Relaxed structures: Ba2YAg3Bi4

One point defect at a time was put into Ba2YAg3Bi4: Bi-on-Ag antisite (4-fold site); Y-on-Ba antisite; Bi vacancy (site 1 of 3). The perfect cell has 30 atoms. Its lattice was held, and the atoms relaxed.

A neutral Bi-on-Ag antisite (4-fold site) in Ba2YAg3Bi4 (P-4m2), 30-atom cell, relaxed in r2SCAN:
{"group": "C222", "cell": {"a": 7.109, "b": 21.327, "c": 12.377}, "sites": [["Ag", "4g", 0, 0.33, 0], ["Ag", "4k", 0.25, 0.25, 0.6366], ["Ag", "8l", 0.2464, 0.4144, 0.3841], ["Ba", "4k", 0.25, 0.25, 0.2679], ["Ba", "8l", 0.2444, 0.0814, 0.7239], ["Bi", "2a", 0, 0, 0], ["Bi", "2c", 0, 0.5, 0.5], ["Bi", "2d", 0, 0, 0.5], ["Bi", "4h", 0, 0.17, 0.5], ["Bi", "4h", 0, 0.3284, 0.5], ["Bi", "4k", 0.25, 0.25, 0.8673], ["Bi", "8l", 0.2088, 0.4077, 0.1598], ["Y", "2b", 0, 0.5, 0], ["Y", "4g", 0, 0.1518, 0]]}

A neutral Bi-on-Ag antisite (4-fold site) in Ba2YAg3Bi4 (P-4m2), 30-atom cell, relaxed in PBEsol:
{"group": "C222", "cell": {"a": 6.991, "b": 20.974, "c": 12.25}, "sites": [["Ag", "4g", 0, 0.3297, 0], ["Ag", "4k", 0.25, 0.25, 0.6354], ["Ag", "8l", 0.2468, 0.4147, 0.3823], ["Ba", "4k", 0.25, 0.25, 0.2672], ["Ba", "8l", 0.2428, 0.0815, 0.7266], ["Bi", "2a", 0, 0, 0], ["Bi", "2c", 0, 0.5, 0.5], ["Bi", "2d", 0, 0, 0.5], ["Bi", "4h", 0, 0.1694, 0.5], ["Bi", "4h", 0, 0.3293, 0.5], ["Bi", "4k", 0.25, 0.25, 0.8651], ["Bi", "8l", 0.211, 0.4082, 0.159], ["Y", "2b", 0, 0.5, 0], ["Y", "4g", 0, 0.1537, 0]]}

A neutral Y-on-Ba antisite in Ba2YAg3Bi4 (P-4m2), 30-atom cell, relaxed in r2SCAN:
30
Lattice="5.0268 5.0268 0 5.0268 -10.0536 0 0 0 -12.3767" pbc="T T T"
Y 5.045 -9.947 -12.332
Y 5.009 -5.134 -12.332
Ag 2.513 -2.513 -12.343
Bi 7.54 -5.027 -10.623
Bi 2.538 0.023 -10.619
Bi 7.516 -0.023 -10.619
Ba 5.035 -2.522 -9.035
Ba 5.018 2.522 -9.035
Y 5.027 -7.54 -8.22
Ag 2.568 -5.087 -7.771
Ag 7.54 -5.027 -7.806
Ag 2.459 0.06 -7.771
Bi 2.513 -2.513 -6.272
Bi 5.027 0 -6.26
Bi 7.558 -7.509 -6.221
Bi 5.053 -5.008 -6.222
Bi 10.028 -5.046 -6.222
Bi 7.523 -2.545 -6.221
Ag 5.027 -7.54 -4.707
Ag 4.965 -2.453 -4.624
Ag 5.089 2.453 -4.624
Ba 2.521 -5.027 -3.451
Ba 2.506 0 -3.451
Ba 7.54 -5.027 -3.416
Bi 5.027 -7.54 -1.858
Bi 5.012 -2.568 -1.752
Bi 5.042 2.568 -1.752
Ag 7.522 -2.53 -0.024
Y 5.027 0 -0.045
Ag 2.531 2.53 -0.024

A neutral Y-on-Ba antisite in Ba2YAg3Bi4 (P-4m2), 30-atom cell, relaxed in PBEsol:
30
Lattice="4.9435 4.9435 0 4.9435 -9.887 0 0 0 -12.2496" pbc="T T T"
Y 4.947 -9.786 -12.204
Y 4.94 -5.045 -12.204
Ag 2.472 -2.472 -12.208
Bi 7.415 -4.943 -10.478
Bi 2.481 0.045 -10.496
Bi 7.406 -0.045 -10.496
Ba 4.947 -2.485 -8.977
Ba 4.94 2.485 -8.977
Y 4.944 -7.415 -8.316
Ag 2.513 -4.998 -7.705
Ag 7.415 -4.943 -7.711
Ag 2.431 0.055 -7.705
Bi 7.434 -7.394 -6.15
Bi 4.955 -4.928 -6.158
Bi 2.472 -2.472 -6.201
Bi 7.397 -2.493 -6.15
Bi 4.944 0 -6.186
Bi 4.932 4.928 -6.158
Ag 4.944 -7.415 -4.65
Ag 4.885 -2.423 -4.566
Ag 5.002 2.423 -4.566
Ba 2.471 0.004 -3.355
Ba 7.416 -0.004 -3.355
Ba 7.415 -4.943 -3.33
Bi 4.944 -7.415 -1.847
Bi 4.921 -2.524 -1.741
Bi 4.966 2.524 -1.741
Ag 7.434 -7.393 -0.04
Ag 7.397 -2.495 -0.04
Y 4.944 0 -0.033

A neutral Bi vacancy (site 1 of 3) in Ba2YAg3Bi4 (P-4m2), 30-atom cell, relaxed in r2SCAN:
{"group": "C222", "cell": {"a": 7.109, "b": 21.327, "c": 12.377}, "sites": [["Ag", "2a", 0, 0, 0], ["Ag", "4g", 0, 0.333, 0], ["Ag", "4k", 0.25, 0.25, 0.6173], ["Ag", "8l", 0.2464, 0.0785, 0.3785], ["Ba", "4k", 0.25, 0.25, 0.2858], ["Ba", "8l", 0.2488, 0.0824, 0.7217], ["Bi", "2c", 0, 0.5, 0.5], ["Bi", "4h", 0, 0.1579, 0.5], ["Bi", "4h", 0, 0.3374, 0.5], ["Bi", "4k", 0.25, 0.25, 0.8539], ["Bi", "8l", 0.2471, 0.0828, 0.1443], ["Y", "2b", 0, 0.5, 0], ["Y", "4g", 0, 0.1673, 0]]}

A neutral Bi vacancy (site 1 of 3) in Ba2YAg3Bi4 (P-4m2), 30-atom cell, relaxed in PBEsol:
{"group": "C222", "cell": {"a": 6.991, "b": 20.974, "c": 12.25}, "sites": [["Ag", "2a", 0, 0, 0], ["Ag", "4g", 0, 0.3331, 0], ["Ag", "4k", 0.25, 0.25, 0.62], ["Ag", "8l", 0.246, 0.0787, 0.3782], ["Ba", "4k", 0.25, 0.25, 0.2799], ["Ba", "8l", 0.2491, 0.0824, 0.7248], ["Bi", "2c", 0, 0.5, 0.5], ["Bi", "4h", 0, 0.1595, 0.5], ["Bi", "4h", 0, 0.3362, 0.5], ["Bi", "4k", 0.25, 0.25, 0.8534], ["Bi", "8l", 0.2471, 0.0827, 0.1458], ["Y", "2b", 0, 0.5, 0], ["Y", "4g", 0, 0.1669, 0]]}
